Relaxed structures: MgTiO3

In MgTiO3, every Mg atom was replaced by Ge or Sn. Each began in the structure of MgTiO3, and the atoms and the lattice relaxed within its symmetry.

SnTiO3 (R-3), relaxed in PBEsol (VASP):
{"group": "R-3", "cell": {"a": 5.076, "c": 20.511}, "sites": [["O", "18f", 0.0013, 0.3576, 0.5521], ["Sn", "6c", 0, 0, 0.3931], ["Ti", "6c", 0, 0, 0.1704]]}
